Hexagonal Cu6MgO4 from first principles

This crystal was modelled from Li6MgO4 (P63mc; itself made from K6MgO4 by substitution) by replacing Li by Cu.

Structure relaxed by PBE in a DFT program. Also run on that structure: r2SCAN. Relaxed separately: the machine-learned potential MACE-MPA-0.

Computing times, on virtual CPUs of a shared Intel Xeon (Granite Rapids) server
Method | k-points | One run
PBE | 6×6×7 | 5.3 min on 1 CPU
r2SCAN | 6×6×7 | 3.7 min on 4 CPUs
MACE-MPA-0 | n/a | under 1 s on 1 CPU
One run is the wall time to compute the 22-atom cell from scratch, at fixed geometry with those k-points, plus any analysis of its bands, orbitals and charges, which differs between methods.

A machine-learned potential finds that this structure, once disturbed, distorts and gains at least 180 meV per atom. The density of states is a broadened average over interpolated bands, and can be 20% or more from the value at the Fermi level itself. The orbitals' densities at the program's own Fermi level add up to more than the PBE density of states. Two such values in three are over 10% too low, and some by half.

The crystal is hexagonal, P63mc (No. 186), with a = 7.031 Å, c = 5.962 Å. Its sites are Cu 6c (0.0998, 0.5499, 0.299), 6c (0.1190, 0.2380, 0.064); O 2b (1/3, 2/3, 0.042), 6c (0.3671, 0.1835, 0.067); Mg 2b (2/3, 1/3, 0.214).

At 0 K, MACE-MPA-0 finds it unstable, with imaginary vibration at the zone centre (down to 108i cm⁻¹).

Property | PBE | MACE-MPA-0 | r2SCAN
Formation energy (eV/atom) | −0.413 | −0.509 | n/a
Volume per atom (Å³) | 11.60 | 11.66 | n/a
Density of states within 0.4 eV of E_F (states/eV per atom) | 0.20 | n/a | 0.16

It has no band gap in PBE, and the states at the Fermi level are mainly Cu d and O p. The force field rigid-ion Morse disagrees on the volume per atom, giving 8.33 Å³.